Relaxed structures: Cd3HgZn2S6

In Cd3HgZn2S6, one Cd atom in 9 (site 2 of 3) was replaced by Mg or In. All runs used one cell of 36 atoms, in which the atoms and the lattice relaxed.

Cd3HgZn2S6 (Cm), relaxed in PBE (VASP):
{"group": "Cm", "cell": {"a": 15.139, "b": 4.071, "c": 9.767, "beta": 105.62}, "sites": [["Cd", "2a", 0.1134, 0.5, 0.7148], ["Cd", "2a", 0.282, 0, 0.0535], ["Cd", "2a", 0.4419, 0.5, 0.3958], ["Hg", "2a", 0.0548, 0.5, 0.1113], ["S", "2a", 0.0085, 0, 0.6626], ["S", "2a", 0.0768, 0, 0.2831], ["S", "2a", 0.1818, 0.5, 0.9821], ["S", "2a", 0.243, 0.5, 0.5893], ["S", "2a", 0.3393, 0, 0.3239], ["S", "2a", 0.4009, 0, 0.9095], ["Zn", "2a", 0.2249, 0, 0.4484], ["Zn", "2a", 0.3865, 0.5, 0.7717]]}

Mg substituting for Cd (site 2 of 3) in Cd3HgZn2S6 (Cm), 1 in 9, relaxed in r2SCAN (VASP):
36
Lattice="-7.4844 -6.0275 0.0315 7.4844 -6.0275 -0.0315 -2.563 0 9.3114" pbc="T T T"
Cd 4.091 -8.037 0.498
Cd -3.396 -6.027 0.51
Cd 4.091 -4.017 0.498
Hg 0.528 -6.027 1.019
Hg 0.523 -10.066 1.052
Hg 0.523 -1.989 1.052
S 0.438 -8.033 2.637
S 0.438 -4.022 2.637
S -7.131 -6.027 2.721
S -3.196 -10.11 3.049
S -3.25 -6.027 3.028
S -3.196 -1.945 3.049
Cd -1.883 -8.047 3.68
Mg 5.589 -6.027 3.66
Cd -1.883 -4.008 3.68
Zn 2.236 -8.023 4.162
Zn -5.281 -6.027 4.197
Zn 2.236 -4.032 4.162
S -5.35 -8.044 5.496
S 2.135 -6.027 5.478
S -5.35 -4.011 5.496
S -9.07 -6.027 6.116
S -1.576 -8.038 6.17
S -1.576 -4.017 6.17
Cd -0.137 -10.057 6.638
Cd -0.13 -6.027 6.643
Cd -0.137 -1.998 6.638
Zn -3.678 -8.042 7.185
Zn 3.829 -6.027 7.153
Zn -3.678 -4.013 7.185
S -3.81 -10.05 8.47
S -3.818 -6.027 8.461
S -3.81 -2.005 8.47
S 0.202 -6.027 9.132
S -7.296 -8.038 9.167
S -7.296 -4.017 9.167

Mg substituting for Cd (site 2 of 3) in Cd3HgZn2S6 (Cm), 1 in 9, relaxed in PBE (VASP):
36
Lattice="-7.5487 -6.0923 0.0281 7.5487 -6.0923 -0.0281 -2.5804 0 9.3949" pbc="T T T"
Cd 4.122 -8.123 0.5
Cd -3.432 -6.092 0.514
Cd 4.122 -4.061 0.5
Hg 0.54 -6.092 1.04
Hg 0.529 -10.173 1.062
Hg 0.529 -2.012 1.062
S 0.438 -8.122 2.656
S -7.194 -6.092 2.732
S 0.438 -4.062 2.656
S -3.216 -10.217 3.071
S -3.269 -6.092 3.054
S -3.216 -1.968 3.071
Cd -1.902 -8.134 3.717
Mg 5.636 -6.092 3.695
Cd -1.902 -4.05 3.717
Zn 2.257 -8.115 4.194
Zn -5.33 -6.092 4.225
Zn 2.257 -4.07 4.194
S -5.397 -8.128 5.546
S 2.152 -6.092 5.524
S -5.397 -4.057 5.546
S -1.58 -8.124 6.223
S -9.139 -6.092 6.163
S -1.58 -4.061 6.223
Cd -0.139 -10.166 6.703
Cd -0.131 -6.092 6.708
Cd -0.139 -2.018 6.703
Zn 3.863 -6.092 7.216
Zn -3.704 -8.125 7.256
Zn -3.704 -4.06 7.256
S -3.839 -10.159 8.548
S -3.845 -6.092 8.548
S -3.839 -2.026 8.548
S -7.349 -8.124 9.247
S 0.213 -6.092 9.216
S -7.349 -4.06 9.247

In substituting for Cd (site 2 of 3) in Cd3HgZn2S6 (Cm), 1 in 9, relaxed in r2SCAN (VASP):
36
Lattice="-7.5068 -6.0444 0.0436 7.5068 -6.0444 -0.0436 -2.5852 0 9.4181" pbc="T T T"
Cd 4.117 -8.059 0.45
Cd -3.371 -6.044 0.505
Cd 4.117 -4.03 0.45
Hg 0.503 -10.055 1.025
Hg 0.503 -2.034 1.025
Hg 0.52 -6.044 1.06
S 0.432 -8.056 2.684
S 0.432 -4.033 2.684
S -7.141 -6.044 2.761
S -3.243 -10.105 3.077
S -3.294 -6.044 3.05
S -3.243 -1.984 3.077
Cd -1.873 -8.024 3.736
In 5.614 -6.044 3.721
Cd -1.873 -4.065 3.736
Zn 2.186 -8.053 4.231
Zn 2.186 -4.036 4.231
Zn -5.308 -6.044 4.273
S 2.124 -6.044 5.527
S -5.362 -8.061 5.564
S -5.362 -4.028 5.564
S -1.586 -8.065 6.234
S -1.586 -4.024 6.234
S -9.1 -6.044 6.27
Cd -0.1 -10.046 6.741
Cd -0.145 -6.044 6.743
Cd -0.1 -2.043 6.741
Zn 3.768 -6.044 7.236
Zn -3.694 -8.052 7.269
Zn -3.694 -4.037 7.269
S -3.85 -10.074 8.516
S -3.821 -6.044 8.543
S -3.85 -2.015 8.516
S 0.189 -6.044 9.241
S -7.308 -8.052 9.279
S -7.308 -4.037 9.279

In substituting for Cd (site 2 of 3) in Cd3HgZn2S6 (Cm), 1 in 9, relaxed in PBE (VASP):
36
Lattice="-7.5798 -6.1146 0.0395 7.5798 -6.1146 -0.0395 -2.6048 0 9.4924" pbc="T T T"
Cd 4.151 -8.151 0.445
Cd 4.151 -4.079 0.445
Cd -3.41 -6.115 0.508
Hg 0.52 -10.168 1.041
Hg 0.52 -2.061 1.041
Hg 0.524 -6.115 1.071
S 0.434 -8.15 2.697
S 0.434 -4.079 2.697
S -7.197 -6.115 2.761
S -3.269 -10.219 3.094
S -3.309 -6.115 3.076
S -3.269 -2.01 3.094
In 5.673 -6.115 3.743
Cd -1.89 -8.122 3.767
Cd -1.89 -4.107 3.767
Zn 2.209 -8.141 4.261
Zn -5.351 -6.115 4.306
Zn 2.209 -4.088 4.261
S -5.419 -8.158 5.609
S 2.138 -6.115 5.578
S -5.419 -4.071 5.609
S -1.595 -8.159 6.283
S -9.179 -6.115 6.31
S -1.595 -4.07 6.283
Cd -0.107 -10.162 6.797
Cd -0.156 -6.115 6.802
Cd -0.107 -2.067 6.797
Zn -3.73 -8.15 7.329
Zn 3.808 -6.115 7.296
Zn -3.73 -4.079 7.329
S -3.873 -10.194 8.598
S -3.856 -6.115 8.616
S -3.873 -2.036 8.598
S 0.198 -6.115 9.317
S -7.37 -8.146 9.351
S -7.37 -4.084 9.351
